Relaxed structures: Ba3W2O9

In Ba3W2O9, every Ba atom was replaced by Ca, Sr or Pb. Each began in the structure of Ba3W2O9, and the atoms and the lattice relaxed within its symmetry.

Ba3W2O9 (R-3c), relaxed in LDA (Quantum ESPRESSO):
{"group": "R-3c", "cell": {"a": 9.988, "c": 13.664}, "sites": [["Ba", "18e", 0, 0.33, 0.25], ["O", "18e", 0, 0.1469, 0.75], ["O", "36f", 0.0019, 0.1651, 0.4129], ["W", "12c", 0, 0, 0.1437]]}

Sr3W2O9 (R-3c), unstable to distortion according to a learned potential, relaxed in LDA (Quantum ESPRESSO):
{"group": "R-3c", "cell": {"a": 9.591, "c": 13.242}, "sites": [["O", "18e", 0, 0.1528, 0.75], ["O", "36f", 0.0063, 0.1747, 0.4155], ["Sr", "18e", 0, 0.3258, 0.25], ["W", "12c", 0, 0, 0.1412]]}

Pb3W2O9 (R-3c), held on the lattice of Ba3W2O9, relaxed in LDA (Quantum ESPRESSO):
{"group": "R-3c", "cell": {"a": 9.988, "c": 13.664}, "sites": [["O", "18e", 0, 0.1428, 0.75], ["O", "36f", 0.0217, 0.1778, 0.4107], ["Pb", "18e", 0, 0.296, 0.25], ["W", "12c", 0, 0, 0.1393]]}
